Relaxed structures: MoRuN2

Hydrostatic pressure was applied to MoRuN2. The atoms and the lattice relaxed at each pressure.

MoRuN2 (P3m1), unstable to distortion according to a learned potential, relaxed in r2SCAN:
{"group": "P3m1", "cell": {"a": 2.898, "c": 11.193}, "sites": [["Mo", "1a", 0, 0, 0.4963], ["Mo", "1a", 0, 0, 0.7521], ["N", "1b", "1/3", "2/3", 0.1032], ["N", "1b", "1/3", "2/3", 0.3865], ["N", "1c", "2/3", "1/3", 0.6348], ["N", "1c", "2/3", "1/3", 0.8649], ["Ru", "1a", 0, 0, 0.0162], ["Ru", "1a", 0, 0, 0.246]]}

MoRuN2 (P3m1), unstable to distortion according to a learned potential, relaxed in PBEsol:
{"group": "P3m1", "cell": {"a": 2.864, "c": 11.167}, "sites": [["Mo", "1a", 0, 0, 0.4959], ["Mo", "1a", 0, 0, 0.7513], ["N", "1b", "1/3", "2/3", 0.1101], ["N", "1b", "1/3", "2/3", 0.3857], ["N", "1c", "2/3", "1/3", 0.6337], ["N", "1c", "2/3", "1/3", 0.8643], ["Ru", "1a", 0, 0, 0.0139], ["Ru", "1a", 0, 0, 0.245]]}

MoRuN2 (P3m1), at 5 GPa, relaxed in r2SCAN:
{"group": "P3m1", "cell": {"a": 2.878, "c": 11.147}, "sites": [["Mo", "1a", 0, 0, 0.4962], ["Mo", "1a", 0, 0, 0.7522], ["N", "1b", "1/3", "2/3", 0.1057], ["N", "1b", "1/3", "2/3", 0.3857], ["N", "1c", "2/3", "1/3", 0.6344], ["N", "1c", "2/3", "1/3", 0.8654], ["Ru", "1a", 0, 0, 0.0153], ["Ru", "1a", 0, 0, 0.2453]]}

MoRuN2 (P3m1), at 5 GPa, relaxed in PBEsol:
{"group": "P3m1", "cell": {"a": 2.844, "c": 11.135}, "sites": [["Mo", "1a", 0, 0, 0.496], ["Mo", "1a", 0, 0, 0.7511], ["N", "1b", "1/3", "2/3", 0.1123], ["N", "1b", "1/3", "2/3", 0.3851], ["N", "1c", "2/3", "1/3", 0.6333], ["N", "1c", "2/3", "1/3", 0.8647], ["Ru", "1a", 0, 0, 0.0127], ["Ru", "1a", 0, 0, 0.2449]]}

MoRuN2 (P3m1), at 10 GPa, relaxed in r2SCAN:
{"group": "P3m1", "cell": {"a": 2.861, "c": 11.107}, "sites": [["Mo", "1a", 0, 0, 0.4961], ["Mo", "1a", 0, 0, 0.7521], ["N", "1b", "1/3", "2/3", 0.1077], ["N", "1b", "1/3", "2/3", 0.3849], ["N", "1c", "2/3", "1/3", 0.6341], ["N", "1c", "2/3", "1/3", 0.8658], ["Ru", "1a", 0, 0, 0.0145], ["Ru", "1a", 0, 0, 0.2448]]}

MoRuN2 (P3m1), at 10 GPa, relaxed in PBEsol:
{"group": "P3m1", "cell": {"a": 2.827, "c": 11.1}, "sites": [["Mo", "1a", 0, 0, 0.4961], ["Mo", "1a", 0, 0, 0.7511], ["N", "1b", "1/3", "2/3", 0.1137], ["N", "1b", "1/3", "2/3", 0.3844], ["N", "1c", "2/3", "1/3", 0.6329], ["N", "1c", "2/3", "1/3", 0.8651], ["Ru", "1a", 0, 0, 0.0118], ["Ru", "1a", 0, 0, 0.2449]]}

MoRuN2 (P3m1), at 15 GPa, relaxed in r2SCAN:
{"group": "P3m1", "cell": {"a": 2.844, "c": 11.075}, "sites": [["Mo", "1a", 0, 0, 0.496], ["Mo", "1a", 0, 0, 0.752], ["N", "1b", "1/3", "2/3", 0.1095], ["N", "1b", "1/3", "2/3", 0.3844], ["N", "1c", "2/3", "1/3", 0.6338], ["N", "1c", "2/3", "1/3", 0.8661], ["Ru", "1a", 0, 0, 0.0137], ["Ru", "1a", 0, 0, 0.2446]]}

MoRuN2 (P3m1), at 15 GPa, relaxed in PBEsol:
{"group": "P3m1", "cell": {"a": 2.811, "c": 11.07}, "sites": [["Mo", "1a", 0, 0, 0.4962], ["Mo", "1a", 0, 0, 0.7511], ["N", "1b", "1/3", "2/3", 0.1149], ["N", "1b", "1/3", "2/3", 0.3839], ["N", "1c", "2/3", "1/3", 0.6326], ["N", "1c", "2/3", "1/3", 0.8654], ["Ru", "1a", 0, 0, 0.0108], ["Ru", "1a", 0, 0, 0.2451]]}

MoRuN2 (P3m1), at 20 GPa, relaxed in r2SCAN:
{"group": "P3m1", "cell": {"a": 2.826, "c": 11.052}, "sites": [["Mo", "1a", 0, 0, 0.496], ["Mo", "1a", 0, 0, 0.7519], ["N", "1b", "1/3", "2/3", 0.1115], ["N", "1b", "1/3", "2/3", 0.3839], ["N", "1c", "2/3", "1/3", 0.6334], ["N", "1c", "2/3", "1/3", 0.8662], ["Ru", "1a", 0, 0, 0.0126], ["Ru", "1a", 0, 0, 0.2446]]}

MoRuN2 (P3m1), at 20 GPa, relaxed in PBEsol:
{"group": "P3m1", "cell": {"a": 2.796, "c": 11.047}, "sites": [["Mo", "1a", 0, 0, 0.4964], ["Mo", "1a", 0, 0, 0.751], ["N", "1b", "1/3", "2/3", 0.1158], ["N", "1b", "1/3", "2/3", 0.3834], ["N", "1c", "2/3", "1/3", 0.6322], ["N", "1c", "2/3", "1/3", 0.8658], ["Ru", "1a", 0, 0, 0.0098], ["Ru", "1a", 0, 0, 0.2454]]}
